Relaxed structures: Y6BiO12

The amount of N in Y6BiO12 was varied, by putting it in place of one O atom (4-fold site) in cells of 38 and 19 atoms. In each cell the atoms and the lattice relaxed.

N substituting for O (4-fold site) in Y6BiO12 (R-3), 4.17% N, relaxed in r2SCAN:
38
Lattice="4.8823 -2.8992 6.1703 -5.0577 -2.8467 6.3346 0.1336 -5.7347 -6.2477" pbc="T T T"
O -1.176 -7.361 -2.484
O 2.185 -6.004 -2.477
N -0.247 -4.016 -2.126
O 0.777 -3.946 -1.19
O 0.814 -7.634 -0.594
O -2.059 -5.413 -0.551
Y -1.433 -7.523 -0.195
Y 2.466 -6.309 -0.184
Y -1.054 -3.448 0.027
Bi 0.013 -0.05 -0.017
O 3.251 -8.263 1.017
O -3.676 -7.234 1.015
O 0.585 -1.775 1.042
O -1.116 -7.095 2.059
O -0.627 -4.025 2.119
O 1.915 -6.121 2.151
Y 3.485 -4.612 2.854
Y -0.813 -9.278 2.973
Y -2.728 -3.229 3.026
Y -3.211 -6.793 3.124
Bi 0.051 -5.73 3.168
Y 2.663 -8.287 3.313
Y 0.805 -2.164 3.332
O 0.581 -7.488 4.165
O -1.767 -5.408 4.227
O 1.165 -4.318 4.195
O 3.668 -4.29 5.129
O -0.618 -9.789 5.223
O -3.268 -3.26 5.234
Y 0.696 -7.946 6.39
Y -2.401 -5.272 6.449
Y 1.301 -3.897 6.474
O -1.499 -7.325 6.775
O 1.805 -6.009 6.889
O -0.916 -3.814 6.894
O 0.617 -7.728 8.723
O -2.15 -5.448 8.789
O 1.149 -4.091 8.794

N substituting for O (4-fold site) in Y6BiO12 (R-3), 4.17% N, relaxed in PBEsol:
38
Lattice="4.8597 -2.8843 6.1369 -5.0324 -2.8322 6.2989 0.1319 -5.7093 -6.2151" pbc="T T T"
O -1.171 -7.322 -2.471
O 2.172 -5.979 -2.462
N -0.262 -3.991 -2.125
O 0.757 -3.933 -1.197
O 0.807 -7.599 -0.594
O -2.045 -5.386 -0.547
Y -1.427 -7.49 -0.201
Y 2.457 -6.281 -0.186
Y -1.059 -3.429 0.021
Bi 0.015 -0.052 -0.016
O 3.218 -8.215 1.01
O -3.642 -7.187 1.002
O 0.587 -1.785 1.039
O -1.121 -7.073 2.044
O 1.918 -6.099 2.133
O -0.634 -3.985 2.112
Y 3.47 -4.596 2.833
Y -0.808 -9.23 2.953
Y -2.712 -3.211 3.005
Y -3.196 -6.76 3.106
Bi 0.051 -5.702 3.151
Y 2.651 -8.244 3.297
Y 0.803 -2.155 3.319
O 0.582 -7.473 4.139
O -1.772 -5.382 4.211
O 1.179 -4.288 4.171
O 3.637 -4.277 5.099
O -0.612 -9.724 5.193
O -3.231 -3.251 5.207
Y 0.695 -7.912 6.358
Y -2.385 -5.244 6.424
Y 1.298 -3.873 6.443
O -1.49 -7.29 6.741
O 1.788 -5.982 6.849
O -0.904 -3.793 6.86
O 0.616 -7.69 8.677
O -2.134 -5.418 8.741
O 1.149 -4.074 8.745

N substituting for O (4-fold site) in Y6BiO12 (R-3), 8.33% N, relaxed in r2SCAN:
19
Lattice="4.9464 2.695 3.2222 -5.0892 3.0932 3.0814 0.272 -5.6282 3.0056" pbc="T T T"
Y 0.933 -2.195 3.218
Y -2.292 0.599 3.173
Y 1.625 1.591 3.396
N -0.56 2.27 3.474
O -1.109 -1.428 3.63
O 2.149 -0.462 3.927
O 1.496 -4.285 4.071
O -4.448 1.396 4.088
O 3.091 3.15 4.189
O -3.03 -2.964 5.067
O 4.6 -1.193 5.22
O -1.362 4.457 5.233
O -2.016 0.603 5.411
O 1.298 1.587 5.71
O 0.61 -2.206 5.864
Y -1.538 -1.475 5.944
Y -0.766 2.354 6.028
Y 2.499 -0.371 6.143
Bi 5.201 -2.92 6.225

N substituting for O (4-fold site) in Y6BiO12 (R-3), 8.33% N, relaxed in PBEsol:
19
Lattice="4.9287 2.6823 3.2022 -5.0708 3.0814 3.0596 0.2732 -5.606 2.9873" pbc="T T T"
Y 0.934 -2.188 3.2
Y -2.287 0.61 3.154
Y 1.622 1.578 3.38
N -0.558 2.263 3.439
O -1.103 -1.418 3.605
O 2.143 -0.467 3.905
O 1.503 -4.251 4.05
O -4.42 1.371 4.06
O 3.056 3.146 4.154
O -2.996 -2.959 5.04
O 4.582 -1.17 5.186
O -1.365 4.416 5.196
O -2.008 0.603 5.377
O 1.295 1.58 5.668
O 0.594 -2.214 5.843
Y -1.537 -1.468 5.902
Y -0.762 2.342 5.98
Y 2.507 -0.367 6.104
Bi 5.183 -2.91 6.188
